Crystal record: TiYAl2O6 (P-3m1)

This crystal was modelled from LaYAl2O6 (P-3m1; itself made from YAlO3 by substitution) by replacing La by Ti.

Method
PBE: plane-wave DFT (VASP), gave the structure
SevenNet-0: machine-learned potential, relaxed for itself

Computing times, on virtual CPUs of a shared server
Method | k-points | One run
PBE (VASP) | 10×10×3 | 3.2 min on 2 CPUs
SevenNet-0 | n/a | under 1 s on 1 CPU
One run is the wall time to compute the 10-atom cell from scratch, at fixed geometry with those k-points, plus any analysis of its bands, orbitals and charges, which differs between methods.

A machine-learned potential finds that this structure, once disturbed, distorts and gains at least 17 meV per atom. PBE often misses the gap of magnetic compounds like this one. The spins were started parallel, and another order may lie lower.

Structure
The crystal is trigonal (P-3m1). Its primitive cell in JSON:
{"lattice_angstrom": [[3.3106, 0.0, 0.0], [-1.6553, 2.8671, 0.0], [0.0, 0.0, 11.6479]], "species": ["O", "O", "O", "O", "O", "O", "Al", "Al", "Y", "Ti"], "fractional": [[0.6667, 0.3333, 0.9182], [0.3333, 0.6667, 0.4018], [0.3333, 0.6667, 0.0818], [0.6667, 0.3333, 0.5982], [0.0, 0.0, 0.7589], [0.0, 0.0, 0.2411], [0.3333, 0.6667, 0.2412], [0.6667, 0.3333, 0.7588], [0.0, 0.0, 0.5], [0.0, 0.0, 0.0]]}

Stability
At 0 K, SevenNet-0 finds it unstable, with imaginary vibration in a supercell of 40 atoms (down to 128i cm⁻¹).

Properties
Formation energy (eV/atom): PBE gives −3.019, SevenNet-0 gives −3.041
Spin moment per atom (μB): PBE gives 0.10
Volume per atom (Å³): PBE gives 11.06, SevenNet-0 gives 11.01
Bulk modulus (GPa): SevenNet-0 gives 179

It has no band gap in PBE, and the states at the Fermi level are mainly Ti d.